Crystal record: CoBi2Te4 (R-3m)

This crystal was modelled from MnBi2Te4 (R-3m) by replacing Mn by Co.

VASP relaxed the cell in rev-vdW-DF2, with PBE PAW potentials (Co, Te, Bi_d), a 500 eV cutoff, Gaussian smearing of 0.1 eV.

Computing times, on virtual CPUs of a shared server
Method | k-points | One run
rev-vdW-DF2 (VASP) | 10×10×10 | 3.9 min on 12 CPUs
One run is the wall time to compute the 7-atom cell from scratch, at fixed geometry with those k-points, plus any analysis of its bands, orbitals and charges, which differs between methods.

The density of states is a broadened average over interpolated bands, and can be 20% or more from the value at the Fermi level itself. The spins were started parallel, and another order may lie lower.

The crystal is trigonal (R-3m). Its primitive cell in fractional coordinates:
a, b, c = 4.141, 4.141, 13.886 Å; α, β, γ = 90°, 98.58°, 60°
Co 0 0 0
Te 0.2646 0.8677 0.3969
Te 0.7354 0.1323 0.6031
Te 0.6063 0.6968 0.9095
Te 0.3937 0.3032 0.0905
Bi 0.8401 0.5799 0.2602
Bi 0.1599 0.4201 0.7398

Property | rev-vdW-DF2
Formation energy (eV/atom) | −0.060
Spin moment per atom (μB) | 0.14
Volume per atom (Å³) | 29.02
Density of states at E_F (states/eV per atom) | 0.48

It has no band gap in rev-vdW-DF2, and the states at the Fermi level are mainly Co d and Te p.